MnNi2O3 (Immm)

The starting structure is that of MgCu2O3 (Pmmn), with Mg replaced by Mn, and Cu replaced by Ni.

Method
VASP relaxed the atoms and the lattice in PBE+U, with PBE PAW potentials (O, Mn_pv, Ni_pv), a 520 eV cutoff, Gaussian smearing of 0.05 eV, U = 3.9 eV on Mn d, U = 6.2 eV on Ni d and 5×5×3 k-points along the computed cell's own vectors. r2SCAN was run once at that geometry, with no U, from the same starting spins. The spins are collinear and spin–orbit coupling is left out, so no moment has an orbital part. An atom's moment is the part within a sphere round it, so the atoms' moments needn't add up to the cell's. In a test, such moments on V to Ni lay typically 0.2 to 0.4 μB from measured ordered moments. In a test, a search of spin orders like the one below ended with antiparallel spins for three in four known antiferromagnets, and with parallel ones for seven in eight ferromagnets.

Computing times, on virtual CPUs of a shared Intel Xeon server
Method | k-points | Work | Runs | Total CPU time
PBE+U (VASP) | 5×5×3 | 1 cell of 24 atoms, relaxed | 8 | 6.4 h
r2SCAN (VASP) | 5×5×3 | 1 cell of 24 atoms, fixed geometry | 1 | 2 h
A total includes any relaxation, mostly from another method's geometry, and further runs for band edges, spin states, other properties or references, whose cells and meshes can differ.

The PBE+U formation energy is against the pure elements, each relaxed by the same method but with no U on Mn or Ni. It includes the fitted corrections of Wang et al. (2021) that the Materials Project uses: −0.687 eV for each O, −1.668 eV for each Mn and −2.541 eV for each Ni. In a test on known compounds, such values lay typically 0.05 eV per atom from measured enthalpies, and over 0.18 in one case of ten. It doesn't show whether the crystal is stable against other compounds.

Structure
The crystal is orthorhombic (Immm). Its 24-atom cell in JSON:
{"lattice_angstrom": [[4.3076, 0.0, 3.0394], [4.3076, 0.0, -3.0394], [0.0, 9.1418, 0.0]], "species": ["O", "O", "O", "O", "O", "O", "O", "O", "O", "O", "O", "O", "Mn", "Mn", "Mn", "Mn", "Ni", "Ni", "Ni", "Ni", "Ni", "Ni", "Ni", "Ni"], "fractional": [[0.375, 0.125, 0.3242], [0.375, 0.125, 0.6758], [0.375, 0.625, 0.1758], [0.375, 0.125, 0.0], [0.375, 0.625, 0.5], [0.375, 0.625, 0.8242], [0.875, 0.625, 0.3242], [0.875, 0.625, 0.6758], [0.875, 0.125, 0.1758], [0.875, 0.625, 0.0], [0.875, 0.125, 0.5], [0.875, 0.125, 0.8242], [0.625, 0.875, 0.5], [0.125, 0.875, 0.0], [0.125, 0.375, 0.5], [0.625, 0.375, 0.0], [0.625, 0.875, 0.8327], [0.625, 0.875, 0.1673], [0.125, 0.875, 0.6673], [0.125, 0.875, 0.3327], [0.125, 0.375, 0.8327], [0.125, 0.375, 0.1673], [0.625, 0.375, 0.6673], [0.625, 0.375, 0.3327]]}

Spin moments in μB, in the same order of atoms:
PBE+U: 0.00 0.00 0.00 0.00 0.00 0.00 0.00 0.00 0.00 0.00 0.00 0.00 4.56 4.56 −4.56 −4.56 1.74 1.74 1.74 1.74 −1.74 −1.74 −1.74 −1.74
r2SCAN: 0.00 0.00 0.00 0.00 0.00 0.00 0.00 0.00 0.00 0.00 0.00 0.00 4.42 4.42 −4.42 −4.42 1.59 1.59 1.59 1.59 −1.59 −1.59 −1.59 −1.59

Results
Property | Method and value
Net spin moment of the 24-atom cell | PBE+U gives 0.00 μB, r2SCAN gives 0.00 μB
Formation energy | PBE+U gives −1.475 eV/atom
Volume | PBE+U gives 9.97 Å³ per atom

In PBE+U the state given has antiparallel spins that cancel, and a gap at the computed k-points. Its spins started with sizes of 5 μB on Mn and 3 μB on Ni. The cell was doubled to hold this order. The crystal was first relaxed from a start with parallel spins, and two other patterns of signs were then tried at that geometry. The lower lay 66 meV per atom of Mn or Ni below the first state, so it was relaxed in its turn and is the one given. The first had parallel spins, with a net moment of 36.00 μB for this cell. An order that wasn't tried may lie lower. The relaxation kept the symmetry of the atoms and their starting spins. Any distortions of under 0.02 Å were then averaged out. The crystal started in the space group Pmmn and ended in Immm. That change may belong to this one state at 0 K, and need not be seen in a sample.